Relaxed structures: PtSi

The amount of In in PtSi was varied, by putting it in place of one Si atom in cells of 32, 16 and 8 atoms. In each cell the atoms and the lattice relaxed.

In substituting for Si in PtSi (Pnma), 6.25% In, relaxed in PBEsol (VASP):
32
Lattice="-5.6109 0 -5.9456 5.6472 0 -5.9802 5.6291 -7.2157 -0.0173" pbc="T T T"
Pt 0.011 -0.886 -10.793
Pt 2.898 -4.522 -10.122
Si 6.703 -6.314 -9.503
Si 1.004 -2.682 -9.397
Si 4.64 -4.546 -8.439
Si -0.989 -0.866 -8.422
Pt 2.744 -6.314 -7.874
Pt 8.493 -6.314 -7.832
Pt 2.821 -2.774 -7.761
Pt 5.769 -6.314 -7.232
Pt 0.001 -2.713 -7.116
Pt 5.63 -2.698 -7.134
Si 1.795 -4.536 -6.451
Si 7.492 -4.489 -6.503
Si 1.863 -0.923 -6.486
Si -3.834 -0.876 -6.433
Si 9.476 -6.314 -5.507
Si -1.782 -2.682 -5.451
Si 3.847 -2.73 -5.469
In 3.869 -6.314 -5.402
Pt -0.007 -4.526 -4.83
Pt 5.748 -4.428 -4.826
Pt 0.119 -0.984 -4.808
Pt 2.88 -0.89 -4.16
Pt 2.743 -4.351 -4.046
Pt -2.886 -1.061 -4.029
Si 6.62 -6.314 -3.556
Si 0.986 -2.729 -3.434
Si 4.618 -4.485 -2.538
Si -1.011 -0.927 -2.521
Pt 2.803 -2.638 -1.799
Pt 5.581 -6.314 -1.213

In substituting for Si in PtSi (Pnma), 12.5% In, relaxed in PBEsol (VASP):
16
Lattice="-5.6703 3.5994 0.0174 5.6703 3.5994 -0.0174 0.0181 3.5994 -6.0283" pbc="T T T"
Si -1.766 4.499 -5.537
In -1.763 8.099 -5.452
Pt 0.073 6.189 -4.866
Pt 0.073 10.009 -4.866
Pt -2.871 6.119 -4.098
Pt 2.8 6.479 -4.116
Si 1.145 4.499 -3.517
Si 0.919 8.099 -3.539
Si -1.037 2.771 -2.526
Si -1.037 6.228 -2.526
Pt -2.969 4.499 -1.828
Pt 2.882 4.499 -1.848
Pt 0.131 4.499 -1.276
Pt -0.07 0.9 -1.236
Si 1.818 2.709 -0.497
Si 1.818 6.289 -0.497

In substituting for Si in PtSi (Pnma), 25% In, relaxed in PBEsol (VASP):
8
Lattice="0 -3.6088 0 -5.7578 0 0.016 0.0164 0 -6.1332" pbc="T T T"
In -1.784 -2.707 -5.55
Pt -5.597 -0.902 -4.958
Pt -2.974 -0.902 -4.015
Si -4.687 -2.707 -3.593
Si -1.059 -0.902 -2.607
Pt -2.958 -2.707 -1.844
Pt -5.741 -2.707 -1.371
Si -3.922 -0.902 -0.515
